Relaxed structures: CaMnRhP2

A uniaxial stress strained CaMnRhP2 along [100]. Positive strain is tensile. The atoms and the rest of the lattice relaxed, so that the only stress is the imposed one.

CaMnRhP2 (I-4m2), relaxed in LDA (VASP):
{"group": "I-4m2", "cell": {"a": 3.915, "c": 9.541}, "sites": [["Ca", "2a", 0, 0, 0], ["Mn", "2c", 0, 0.5, 0.25], ["P", "4e", 0, 0, 0.3706], ["Rh", "2d", 0, 0.5, 0.75]]}

CaMnRhP2 (I-4m2), relaxed in mBEEF (VASP):
{"group": "I-4m2", "cell": {"a": 3.94, "c": 10.096}, "sites": [["Ca", "2a", 0, 0, 0], ["Mn", "2c", 0, 0.5, 0.25], ["P", "4e", 0, 0, 0.3617], ["Rh", "2d", 0, 0.5, 0.75]]}

CaMnRhP2 (I-4m2), relaxed in HSE06 (our DFT code):
{"group": "I-4m2", "cell": {"a": 3.952, "c": 9.665}, "sites": [["Ca", "2a", 0, 0, 0], ["Mn", "2c", 0, 0.5, 0.25], ["P", "4e", 0, 0, 0.366], ["Rh", "2d", 0, 0.5, 0.75]]}

CaMnRhP2 (I-4m2), -1% uniaxial strain along [100], relaxed in r2SCAN (our DFT code):
{"group": "Imm2", "cell": {"a": 3.914, "b": 3.963, "c": 9.911}, "sites": [["Ca", "2a", 0, 0, 0.0002], ["Mn", "2b", 0, 0.5, 0.7494], ["P", "2a", 0, 0, 0.3653], ["P", "2a", 0, 0, 0.6342], ["Rh", "2b", 0, 0.5, 0.2509]]}

CaMnRhP2 (I-4m2), -1% uniaxial strain along [100], relaxed in PBEsol (our DFT code):
{"group": "Imm2", "cell": {"a": 3.896, "b": 3.945, "c": 9.67}, "sites": [["Ca", "2a", 0, 0, 0.0003], ["Mn", "2b", 0, 0.5, 0.7494], ["P", "2a", 0, 0, 0.3695], ["P", "2a", 0, 0, 0.63], ["Rh", "2b", 0, 0.5, 0.2509]]}

CaMnRhP2 (I-4m2), -1% uniaxial strain along [100], relaxed in LDA (VASP):
{"group": "Imm2", "cell": {"a": 3.876, "b": 3.926, "c": 9.571}, "sites": [["Ca", "2a", 0, 0, 0.0003], ["Mn", "2b", 0, 0.5, 0.7493], ["P", "2a", 0, 0, 0.3705], ["P", "2a", 0, 0, 0.629], ["Rh", "2b", 0, 0.5, 0.251]]}

CaMnRhP2 (I-4m2), -1% uniaxial strain along [100], relaxed in HSE06 (our DFT code):
{"group": "Imm2", "cell": {"a": 3.912, "b": 3.96, "c": 9.7}, "sites": [["Ca", "2b", 0, 0.5, 0.0003], ["Mn", "2a", 0, 0, 0.7494], ["P", "2b", 0, 0.5, 0.3658], ["P", "2b", 0, 0.5, 0.6337], ["Rh", "2a", 0, 0, 0.2509]]}

CaMnRhP2 (I-4m2), -0.5% uniaxial strain along [100], relaxed in r2SCAN (our DFT code):
{"group": "Imm2", "cell": {"a": 3.934, "b": 3.958, "c": 9.888}, "sites": [["Ca", "2b", 0, 0.5, 0.0001], ["Mn", "2a", 0, 0, 0.7497], ["P", "2b", 0, 0.5, 0.3655], ["P", "2b", 0, 0.5, 0.6343], ["Rh", "2a", 0, 0, 0.2505]]}

CaMnRhP2 (I-4m2), -0.5% uniaxial strain along [100], relaxed in PBEsol (our DFT code):
{"group": "Imm2", "cell": {"a": 3.915, "b": 3.94, "c": 9.654}, "sites": [["Ca", "2a", 0, 0, 0.0001], ["Mn", "2b", 0, 0.5, 0.7497], ["P", "2a", 0, 0, 0.3695], ["P", "2a", 0, 0, 0.6302], ["Rh", "2b", 0, 0.5, 0.2504]]}

CaMnRhP2 (I-4m2), -0.5% uniaxial strain along [100], relaxed in LDA (VASP):
{"group": "Imm2", "cell": {"a": 3.895, "b": 3.921, "c": 9.556}, "sites": [["Ca", "2b", 0, 0.5, 0.0002], ["Mn", "2a", 0, 0, 0.7497], ["P", "2b", 0, 0.5, 0.3705], ["P", "2b", 0, 0.5, 0.6292], ["Rh", "2a", 0, 0, 0.2505]]}

CaMnRhP2 (I-4m2), -0.5% uniaxial strain along [100], relaxed in HSE06 (our DFT code):
{"group": "Imm2", "cell": {"a": 3.932, "b": 3.956, "c": 9.683}, "sites": [["Ca", "2a", 0, 0, 0.0001], ["Mn", "2b", 0, 0.5, 0.7497], ["P", "2a", 0, 0, 0.3659], ["P", "2a", 0, 0, 0.6339], ["Rh", "2b", 0, 0.5, 0.2504]]}

CaMnRhP2 (I-4m2), +0.5% uniaxial strain along [100], relaxed in r2SCAN (our DFT code):
{"group": "Imm2", "cell": {"a": 3.949, "b": 3.974, "c": 9.846}, "sites": [["Ca", "2a", 0, 0, 0.0001], ["Mn", "2b", 0, 0.5, 0.7497], ["P", "2a", 0, 0, 0.3655], ["P", "2a", 0, 0, 0.6343], ["Rh", "2b", 0, 0.5, 0.2504]]}

CaMnRhP2 (I-4m2), +0.5% uniaxial strain along [100], relaxed in PBEsol (our DFT code):
{"group": "Imm2", "cell": {"a": 3.93, "b": 3.955, "c": 9.623}, "sites": [["Ca", "2a", 0, 0, 0.0001], ["Mn", "2b", 0, 0.5, 0.7497], ["P", "2a", 0, 0, 0.3694], ["P", "2a", 0, 0, 0.6303], ["Rh", "2b", 0, 0.5, 0.2504]]}

CaMnRhP2 (I-4m2), +0.5% uniaxial strain along [100], relaxed in LDA (VASP):
{"group": "Imm2", "cell": {"a": 3.91, "b": 3.934, "c": 9.527}, "sites": [["Ca", "2a", 0, 0, 0.0002], ["Mn", "2b", 0, 0.5, 0.7497], ["P", "2a", 0, 0, 0.3703], ["P", "2a", 0, 0, 0.6294], ["Rh", "2b", 0, 0.5, 0.2505]]}

CaMnRhP2 (I-4m2), +0.5% uniaxial strain along [100], relaxed in HSE06 (our DFT code):
{"group": "Imm2", "cell": {"a": 3.948, "b": 3.972, "c": 9.649}, "sites": [["Ca", "2a", 0, 0, 0.0001], ["Mn", "2b", 0, 0.5, 0.7497], ["P", "2a", 0, 0, 0.3658], ["P", "2a", 0, 0, 0.6339], ["Rh", "2b", 0, 0.5, 0.2504]]}

CaMnRhP2 (I-4m2), +1% uniaxial strain along [100], relaxed in r2SCAN (our DFT code):
{"group": "Imm2", "cell": {"a": 3.945, "b": 3.993, "c": 9.825}, "sites": [["Ca", "2a", 0, 0, 0.0002], ["Mn", "2b", 0, 0.5, 0.7495], ["P", "2a", 0, 0, 0.3654], ["P", "2a", 0, 0, 0.6341], ["Rh", "2b", 0, 0.5, 0.2508]]}

CaMnRhP2 (I-4m2), +1% uniaxial strain along [100], relaxed in PBEsol (our DFT code):
{"group": "Imm2", "cell": {"a": 3.925, "b": 3.974, "c": 9.609}, "sites": [["Ca", "2b", 0, 0.5, 0.0003], ["Mn", "2a", 0, 0, 0.7495], ["P", "2b", 0, 0.5, 0.3692], ["P", "2b", 0, 0.5, 0.6303], ["Rh", "2a", 0, 0, 0.2508]]}

CaMnRhP2 (I-4m2), +1% uniaxial strain along [100], relaxed in LDA (VASP):
{"group": "Imm2", "cell": {"a": 3.904, "b": 3.954, "c": 9.514}, "sites": [["Ca", "2b", 0, 0.5, 0.0003], ["Mn", "2a", 0, 0, 0.7494], ["P", "2b", 0, 0.5, 0.3701], ["P", "2b", 0, 0.5, 0.6293], ["Rh", "2a", 0, 0, 0.2509]]}

CaMnRhP2 (I-4m2), +1% uniaxial strain along [100], relaxed in mBEEF (VASP):
{"group": "Imm2", "cell": {"a": 3.934, "b": 3.98, "c": 10.058}, "sites": [["Ca", "2a", 0, 0, 0], ["Mn", "2b", 0, 0.5, 0.7499], ["P", "2a", 0, 0, 0.3613], ["P", "2a", 0, 0, 0.6381], ["Rh", "2b", 0, 0.5, 0.2506]]}

CaMnRhP2 (I-4m2), +1% uniaxial strain along [100], relaxed in HSE06 (our DFT code):
{"group": "Imm2", "cell": {"a": 3.944, "b": 3.991, "c": 9.633}, "sites": [["Ca", "2a", 0, 0, 0.0002], ["Mn", "2b", 0, 0.5, 0.7495], ["P", "2a", 0, 0, 0.3656], ["P", "2a", 0, 0, 0.6338], ["Rh", "2b", 0, 0.5, 0.2508]]}

CaMnRhP2 (I-4m2), +1% uniaxial strain along [100], other dimensions held, relaxed in r2SCAN (our DFT code):
{"group": "Imm2", "cell": {"a": 3.954, "b": 3.993, "c": 9.866}, "sites": [["Ca", "2b", 0, 0.5, 0.0002], ["Mn", "2a", 0, 0, 0.7496], ["P", "2b", 0, 0.5, 0.3647], ["P", "2b", 0, 0.5, 0.6348], ["Rh", "2a", 0, 0, 0.2507]]}

CaMnRhP2 (I-4m2), +1% uniaxial strain along [100], other dimensions held, relaxed in PBEsol (our DFT code):
{"group": "Imm2", "cell": {"a": 3.935, "b": 3.974, "c": 9.638}, "sites": [["Ca", "2a", 0, 0, 0.0002], ["Mn", "2b", 0, 0.5, 0.7496], ["P", "2a", 0, 0, 0.3688], ["P", "2a", 0, 0, 0.6308], ["Rh", "2b", 0, 0.5, 0.2506]]}

CaMnRhP2 (I-4m2), +1% uniaxial strain along [100], other dimensions held, relaxed in LDA (VASP):
{"group": "Imm2", "cell": {"a": 3.915, "b": 3.954, "c": 9.542}, "sites": [["Ca", "2a", 0, 0, 0.0002], ["Mn", "2b", 0, 0.5, 0.7495], ["P", "2a", 0, 0, 0.3697], ["P", "2a", 0, 0, 0.6298], ["Rh", "2b", 0, 0.5, 0.2507]]}

CaMnRhP2 (I-4m2), +1% uniaxial strain along [100], other dimensions held, relaxed in HSE06 (our DFT code):
{"group": "Imm2", "cell": {"a": 3.952, "b": 3.991, "c": 9.667}, "sites": [["Ca", "2a", 0, 0, 0.0002], ["Mn", "2b", 0, 0.5, 0.7496], ["P", "2a", 0, 0, 0.3651], ["P", "2a", 0, 0, 0.6345], ["Rh", "2b", 0, 0.5, 0.2506]]}
